Relaxed structures: Ba2LaCu2TlO7

In Ba2LaCu2TlO7, every Tl atom was replaced by In or Bi. Each began in the structure of Ba2LaCu2TlO7, and the atoms and the lattice relaxed within its symmetry.

Ba2LaCu2TlO7 (Pmm2), relaxed in PBEsol (VASP):
{"group": "Pmm2", "cell": {"a": 3.881, "b": 12.507, "c": 3.908}, "sites": [["Ba", "2h", 0.5, 0.2048, 0.5029], ["Cu", "2g", 0, 0.3586, 0.0026], ["La", "1d", 0.5, 0.5, 0.5036], ["O", "1c", 0.5, 0, 0.3887], ["O", "2g", 0, 0.1681, 0.9852], ["O", "2g", 0, 0.3744, 0.5026], ["O", "2h", 0.5, 0.3755, 0.0046], ["Tl", "1a", 0, 0, 0.0614]]}

Ba2LaCu2TlO7 (Pmm2), relaxed in PBE (SIESTA):
{"group": "Pmm2", "cell": {"a": 3.959, "b": 12.799, "c": 3.988}, "sites": [["Ba", "2h", 0.5, 0.2053, 0.5017], ["Cu", "2g", 0, 0.3589, 0.0015], ["La", "1d", 0.5, 0.5, 0.5024], ["O", "1c", 0.5, 0, 0.3951], ["O", "2g", 0, 0.1692, 0.9845], ["O", "2g", 0, 0.3762, 0.5015], ["O", "2h", 0.5, 0.3775, 0.0033], ["Tl", "1a", 0, 0, 0.0673]]}

Ba2LaCu2InO7 (Pmm2), relaxed in PBE (SIESTA):
{"group": "Pmm2", "cell": {"a": 3.925, "b": 12.795, "c": 3.99}, "sites": [["Ba", "2h", 0.5, 0.2041, 0.505], ["Cu", "2g", 0, 0.3599, 0.0038], ["In", "1a", 0, 0, 0.0923], ["La", "1d", 0.5, 0.5, 0.5046], ["O", "1c", 0.5, 0, 0.3613], ["O", "2g", 0, 0.1598, 0.9774], ["O", "2g", 0, 0.375, 0.5037], ["O", "2h", 0.5, 0.3777, 0.0057]]}

Ba2LaCu2BiO7 (Pmm2), relaxed in r2SCAN (VASP):
{"group": "Pmm2", "cell": {"a": 3.885, "b": 12.901, "c": 3.933}, "sites": [["Ba", "2h", 0.5, 0.2127, 0.5015], ["Bi", "1a", 0, 0, 0.9775], ["Cu", "2g", 0, 0.3624, 0.0162], ["La", "1d", 0.5, 0.5, 0.5178], ["O", "1c", 0.5, 0, 0.274], ["O", "2g", 0, 0.1731, 0.0378], ["O", "2g", 0, 0.3763, 0.5172], ["O", "2h", 0.5, 0.3779, 0.0174]]}

Ba2LaCu2BiO7 (Pmm2), relaxed in PBE (SIESTA):
{"group": "Pmm2", "cell": {"a": 3.941, "b": 13.148, "c": 3.98}, "sites": [["Ba", "2h", 0.5, 0.2169, 0.4988], ["Bi", "1a", 0, 0, 0.0527], ["Cu", "2g", 0, 0.3648, 0.0021], ["La", "1d", 0.5, 0.5, 0.5024], ["O", "1c", 0.5, 0, 0.3805], ["O", "2g", 0, 0.1741, 0.001], ["O", "2g", 0, 0.3785, 0.5023], ["O", "2h", 0.5, 0.3796, 0.0028]]}
